Relaxed structures: YZn

In YZn, every Zn atom was replaced by Mg, Cu or Rh. Each began in the structure of YZn, and the atoms and the lattice relaxed within its symmetry.

YZn (Pm-3m), relaxed in optB86b-vdW (VASP):
{"group": "Pm-3m", "cell": {"a": 3.543}, "sites": [["Y", "1a", 0, 0, 0], ["Zn", "1b", 0.5, 0.5, 0.5]]}

YMg (Pm-3m), relaxed in optB86b-vdW (VASP):
{"group": "Pm-3m", "cell": {"a": 3.77}, "sites": [["Mg", "1b", 0.5, 0.5, 0.5], ["Y", "1a", 0, 0, 0]]}

YCu (Pm-3m), relaxed in optB86b-vdW (VASP):
{"group": "Pm-3m", "cell": {"a": 3.446}, "sites": [["Cu", "1b", 0.5, 0.5, 0.5], ["Y", "1a", 0, 0, 0]]}

YRh (Pm-3m), relaxed in optB86b-vdW (VASP):
{"group": "Pm-3m", "cell": {"a": 3.402}, "sites": [["Rh", "1b", 0.5, 0.5, 0.5], ["Y", "1a", 0, 0, 0]]}

YCu (Pm-3m), held on the lattice of YZn, relaxed in PBEsol (GPAW):
{"group": "Pm-3m", "cell": {"a": 3.519}, "sites": [["Cu", "1b", 0.5, 0.5, 0.5], ["Y", "1a", 0, 0, 0]]}

YCu (Pm-3m), held on the lattice of YZn, relaxed in optB86b-vdW (VASP):
{"group": "Pm-3m", "cell": {"a": 3.543}, "sites": [["Cu", "1b", 0.5, 0.5, 0.5], ["Y", "1a", 0, 0, 0]]}
